Relaxed structures: GeSiCSn

Biaxial strain was applied to GeSiCSn in the (010) plane. Positive strain is tensile. Indices refer to the conventional cell of the ordered crystal (Pm). The atoms and the rest of the lattice relaxed, so that the only stress is the imposed one.

GeSiCSn (Pm), unstable to distortion according to a learned potential, relaxed in PBEsol (GPAW):
{"group": "Pm", "cell": {"a": 6.699, "b": 3.279, "c": 6.762, "beta": 102.69}, "sites": [["C", "1a", 0.0943, 0, 0.0734], ["C", "1a", 0.4578, 0, 0.4593], ["Ge", "1b", 0.5664, 0.5, 0.9968], ["Ge", "1b", 0.9469, 0.5, 0.4383], ["Si", "1a", 0.3768, 0, 0.1809], ["Si", "1b", 0.9614, 0.5, 0.0862], ["Sn", "1a", 0.7647, 0, 0.6591], ["Sn", "1b", 0.3318, 0.5, 0.6061]]}

GeSiCSn (Pm), -0.5% biaxial strain in the (010) plane, relaxed in PBEsol (GPAW):
{"group": "Pm", "cell": {"a": 6.667, "b": 3.288, "c": 6.728, "beta": 102.69}, "sites": [["C", "1a", 0.0937, 0, 0.0715], ["C", "1a", 0.4576, 0, 0.4602], ["Ge", "1b", 0.5663, 0.5, 0.9975], ["Ge", "1b", 0.9462, 0.5, 0.4384], ["Si", "1a", 0.3774, 0, 0.1807], ["Si", "1b", 0.9608, 0.5, 0.0851], ["Sn", "1a", 0.7663, 0, 0.6598], ["Sn", "1b", 0.3317, 0.5, 0.6069]]}

GeSiCSn (Pm), -1% biaxial strain in the (010) plane, relaxed in PBEsol (GPAW):
{"group": "Pm", "cell": {"a": 6.633, "b": 3.298, "c": 6.694, "beta": 102.69}, "sites": [["C", "1a", 0.0935, 0, 0.0694], ["C", "1a", 0.457, 0, 0.4613], ["Ge", "1b", 0.5665, 0.5, 0.9982], ["Ge", "1b", 0.9451, 0.5, 0.4381], ["Si", "1a", 0.3782, 0, 0.1807], ["Si", "1b", 0.9608, 0.5, 0.0838], ["Sn", "1a", 0.7676, 0, 0.6605], ["Sn", "1b", 0.3312, 0.5, 0.608]]}

GeSiCSn (Pm), -1.5% biaxial strain in the (010) plane, relaxed in PBEsol (GPAW):
{"group": "Pm", "cell": {"a": 6.6, "b": 3.308, "c": 6.661, "beta": 102.69}, "sites": [["C", "1a", 0.0933, 0, 0.0669], ["C", "1a", 0.4563, 0, 0.4625], ["Ge", "1b", 0.5671, 0.5, 0.9991], ["Ge", "1b", 0.9439, 0.5, 0.4379], ["Si", "1a", 0.3791, 0, 0.1807], ["Si", "1b", 0.961, 0.5, 0.0826], ["Sn", "1a", 0.7688, 0, 0.6611], ["Sn", "1b", 0.3306, 0.5, 0.6092]]}

GeSiCSn (Pm), -1.5% biaxial strain in the (010) plane, other dimensions held, relaxed in PBEsol (GPAW):
{"group": "Pm", "cell": {"a": 6.6, "b": 3.278, "c": 6.661, "beta": 102.69}, "sites": [["C", "1a", 0.0951, 0, 0.0657], ["C", "1a", 0.4557, 0, 0.4633], ["Ge", "1b", 0.5686, 0.5, 0.9995], ["Ge", "1b", 0.9429, 0.5, 0.4358], ["Si", "1a", 0.3799, 0, 0.1819], ["Si", "1b", 0.9619, 0.5, 0.0811], ["Sn", "1a", 0.7673, 0, 0.6617], ["Sn", "1b", 0.3286, 0.5, 0.6109]]}
